Relaxed structures: TiSnS2Se2

In TiSnS2Se2, every Sn atom was replaced by Mo, Hf or Pb. Each began in the structure of TiSnS2Se2, and the atoms and the lattice relaxed within its symmetry.

TiSnS2Se2 (P3m1), relaxed in rev-vdW-DF2 (VASP):
{"group": "P3m1", "cell": {"a": 3.63, "c": 11.878}, "sites": [["S", "1b", "1/3", "2/3", 0.1321], ["S", "1b", "1/3", "2/3", 0.6143], ["Se", "1c", "2/3", "1/3", 0.3767], ["Se", "1c", "2/3", "1/3", 0.8644], ["Sn", "1a", 0, 0, 0.0048], ["Ti", "1a", 0, 0, 0.5077]]}

TiMoS2Se2 (P3m1), unstable to distortion according to a learned potential, relaxed in rev-vdW-DF2 (VASP):
{"group": "P3m1", "cell": {"a": 3.35, "c": 11.907}, "sites": [["Mo", "1a", 0, 0, 0.007], ["S", "1b", "1/3", "2/3", 0.1305], ["S", "1b", "1/3", "2/3", 0.6247], ["Se", "1c", "2/3", "1/3", 0.3674], ["Se", "1c", "2/3", "1/3", 0.864], ["Ti", "1a", 0, 0, 0.5064]]}

TiHfS2Se2 (P3m1), relaxed in rev-vdW-DF2 (VASP):
{"group": "P3m1", "cell": {"a": 3.573, "c": 11.855}, "sites": [["Hf", "1a", 0, 0, 0.0052], ["S", "1b", "1/3", "2/3", 0.1273], ["S", "1b", "1/3", "2/3", 0.6182], ["Se", "1c", "2/3", "1/3", 0.376], ["Se", "1c", "2/3", "1/3", 0.864], ["Ti", "1a", 0, 0, 0.5092]]}

TiPbS2Se2 (P3m1), held on the lattice of TiSnS2Se2, relaxed in rev-vdW-DF2 (VASP):
{"group": "P3m1", "cell": {"a": 3.629, "c": 11.88}, "sites": [["Pb", "1a", 0, 0, 0.0081], ["S", "1b", "1/3", "2/3", 0.1458], ["S", "1b", "1/3", "2/3", 0.6125], ["Se", "1c", "2/3", "1/3", 0.3751], ["Se", "1c", "2/3", "1/3", 0.853], ["Ti", "1a", 0, 0, 0.5055]]}
